Relaxed structures: ZnTe

Biaxial strain was applied to ZnTe in the (001) plane. Positive strain is tensile. The atoms and the rest of the lattice relaxed, so that the only stress is the imposed one.

ZnTe (F-43m), -1.2% biaxial strain in the (001) plane, relaxed in PBEsol (Quantum ESPRESSO):
{"group": "I-4m2", "cell": {"a": 4.237, "c": 6.149}, "sites": [["Te", "2d", 0, 0.5, 0.75], ["Zn", "2b", 0, 0, 0.5]]}

ZnTe (F-43m), -1.2% biaxial strain in the (001) plane, relaxed in optB86b-vdW (VASP):
{"group": "I-4m2", "cell": {"a": 4.282, "c": 6.213}, "sites": [["Te", "2d", 0, 0.5, 0.75], ["Zn", "2b", 0, 0, 0.5]]}

ZnTe (F-43m), -1.2% biaxial strain in the (001) plane, relaxed in LAK (VASP):
{"group": "I-4m2", "cell": {"a": 4.343, "c": 6.296}, "sites": [["Te", "2d", 0, 0.5, 0.75], ["Zn", "2b", 0, 0, 0.5]]}

ZnTe (F-43m), -1.2% biaxial strain in the (001) plane, relaxed in revPBE+D3(BJ) (CP2K):
{"group": "I-4m2", "cell": {"a": 4.231, "c": 6.143}, "sites": [["Te", "2d", 0, 0.5, 0.75], ["Zn", "2b", 0, 0, 0.5]]}

ZnTe (F-43m), -2.4% biaxial strain in the (001) plane, relaxed in PBEsol (Quantum ESPRESSO):
{"group": "I-4m2", "cell": {"a": 4.185, "c": 6.232}, "sites": [["Te", "2d", 0, 0.5, 0.75], ["Zn", "2b", 0, 0, 0.5]]}

ZnTe (F-43m), -2.4% biaxial strain in the (001) plane, relaxed in optB86b-vdW (VASP):
{"group": "I-4m2", "cell": {"a": 4.23, "c": 6.294}, "sites": [["Te", "2d", 0, 0.5, 0.75], ["Zn", "2b", 0, 0, 0.5]]}

ZnTe (F-43m), -2.4% biaxial strain in the (001) plane, relaxed in LAK (VASP):
{"group": "I-4m2", "cell": {"a": 4.29, "c": 6.38}, "sites": [["Te", "2d", 0, 0.5, 0.75], ["Zn", "2b", 0, 0, 0.5]]}

ZnTe (F-43m), -2.4% biaxial strain in the (001) plane, relaxed in revPBE+D3(BJ) (CP2K):
{"group": "I-4m2", "cell": {"a": 4.18, "c": 6.229}, "sites": [["Te", "2d", 0, 0.5, 0.75], ["Zn", "2b", 0, 0, 0.5]]}

ZnTe (F-43m), -3.6% biaxial strain in the (001) plane, relaxed in PBEsol (Quantum ESPRESSO):
{"group": "I-4m2", "cell": {"a": 4.134, "c": 6.312}, "sites": [["Te", "2d", 0, 0.5, 0.75], ["Zn", "2b", 0, 0, 0.5]]}

ZnTe (F-43m), -3.6% biaxial strain in the (001) plane, relaxed in optB86b-vdW (VASP):
{"group": "I-4m2", "cell": {"a": 4.178, "c": 6.374}, "sites": [["Te", "2d", 0, 0.5, 0.75], ["Zn", "2b", 0, 0, 0.5]]}

ZnTe (F-43m), -3.6% biaxial strain in the (001) plane, relaxed in LAK (VASP):
{"group": "I-4m2", "cell": {"a": 4.238, "c": 6.463}, "sites": [["Te", "2d", 0, 0.5, 0.75], ["Zn", "2b", 0, 0, 0.5]]}

ZnTe (F-43m), -3.6% biaxial strain in the (001) plane, relaxed in revPBE+D3(BJ) (CP2K):
{"group": "I-4m2", "cell": {"a": 4.128, "c": 6.314}, "sites": [["Te", "2d", 0, 0.5, 0.75], ["Zn", "2b", 0, 0, 0.5]]}

ZnTe (F-43m), -3.6% biaxial strain in the (001) plane, other dimensions held, relaxed in PBEsol (Quantum ESPRESSO):
{"group": "I-4m2", "cell": {"a": 4.134, "c": 6.064}, "sites": [["Te", "2d", 0, 0.5, 0.75], ["Zn", "2b", 0, 0, 0.5]]}

ZnTe (F-43m), -3.6% biaxial strain in the (001) plane, other dimensions held, relaxed in optB86b-vdW (VASP):
{"group": "I-4m2", "cell": {"a": 4.178, "c": 6.129}, "sites": [["Te", "2d", 0, 0.5, 0.75], ["Zn", "2b", 0, 0, 0.5]]}

ZnTe (F-43m), -3.6% biaxial strain in the (001) plane, other dimensions held, relaxed in LAK (VASP):
{"group": "I-4m2", "cell": {"a": 4.238, "c": 6.217}, "sites": [["Te", "2d", 0, 0.5, 0.75], ["Zn", "2b", 0, 0, 0.5]]}

ZnTe (F-43m), -3.6% biaxial strain in the (001) plane, other dimensions held, relaxed in revPBE+D3(BJ) (CP2K):
{"group": "I-4m2", "cell": {"a": 4.128, "c": 6.056}, "sites": [["Te", "2d", 0, 0.5, 0.75], ["Zn", "2b", 0, 0, 0.5]]}
